Relaxed structures: YNbO4

In YNbO4, every Y atom was replaced by Sc or V. Each began in the structure of YNbO4, and the atoms and the lattice relaxed within its symmetry.

YNbO4 (P-4m2), unstable to distortion according to a learned potential, relaxed in TPSS (VASP):
{"group": "P-4m2", "cell": {"a": 3.609, "c": 5.377}, "sites": [["Nb", "1a", 0, 0, 0], ["O", "2g", 0, 0.5, 0.2684], ["O", "2g", 0, 0.5, 0.8175], ["Y", "1c", 0.5, 0.5, 0.5]]}

ScNbO4 (P-4m2), unstable to distortion according to a learned potential, relaxed in TPSS (VASP):
{"group": "P-4m2", "cell": {"a": 3.532, "c": 5.193}, "sites": [["Nb", "1a", 0, 0, 0], ["O", "2g", 0, 0.5, 0.2914], ["O", "2g", 0, 0.5, 0.8164], ["Sc", "1c", 0.5, 0.5, 0.5]]}

VNbO4 (P-4m2), spin-polarized, unstable to distortion according to a learned potential, relaxed in r2SCAN (VASP):
{"group": "P-4m2", "cell": {"a": 3.438, "c": 5.079}, "sites": [["Nb", "1a", 0, 0, 0], ["O", "2g", 0, 0.5, 0.3017], ["O", "2g", 0, 0.5, 0.8159], ["V", "1c", 0.5, 0.5, 0.5]]}

VNbO4 (P-4m2), spin-polarized, unstable to distortion according to a learned potential, relaxed in TPSS (VASP):
{"group": "P-4m2", "cell": {"a": 3.472, "c": 5.066}, "sites": [["Nb", "1a", 0, 0, 0], ["O", "2g", 0, 0.5, 0.2995], ["O", "2g", 0, 0.5, 0.8053], ["V", "1c", 0.5, 0.5, 0.5]]}

ScNbO4 (P-4m2), held on the lattice of YNbO4, relaxed in TPSS (VASP):
{"group": "P-4m2", "cell": {"a": 3.609, "c": 5.376}, "sites": [["Nb", "1a", 0, 0, 0], ["O", "2g", 0, 0.5, 0.3015], ["O", "2g", 0, 0.5, 0.8327], ["Sc", "1c", 0.5, 0.5, 0.5]]}
